FeWS3Se (P3m1)

FeWS3Se was derived from SnMoS3Se (P3m1; itself made from SnS2 by substitution) by replacing Mo by W, then replacing Sn by Fe.

rev-vdW-DF2: plane-wave DFT (VASP), gave the structure

Computing times, on virtual CPUs of a shared server
Method | k-points | One run
rev-vdW-DF2 (VASP) | 13×13×4 | 3.2 min on 8 CPUs
One run is the wall time to compute the 6-atom cell from scratch, at fixed geometry with those k-points, plus any analysis of its bands, orbitals and charges, which differs between methods.

A machine-learned potential finds that this structure, once disturbed, distorts and gains at least 68 meV per atom. The density of states is a broadened average over interpolated bands, and can be 20% or more from the value at the Fermi level itself. The formation energy's elemental references include the S8 molecule. The spins were started parallel, and another order may lie lower.

The crystal is trigonal (P3m1). Its primitive cell in extended XYZ format, in Å:
6
Lattice="3.2216 0 0 -1.6108 2.79 0 0 0 11.7449" pbc="T T T"
S 1.611 0.93 9.015
S 0 1.86 2.721
S 0 0 0.111
Se 0 0 5.694
W 0 1.86 7.469
Fe 1.611 0.93 1.416

Method | Formation energy (eV/atom) | Spin moment per atom (μB) | Volume per atom (Å³) | Density of states at E_F (states/eV per atom)
rev-vdW-DF2 | −0.495 | 0.29 | 17.59 | 0.52

It has no band gap in rev-vdW-DF2, and the states at the Fermi level are mainly Fe d.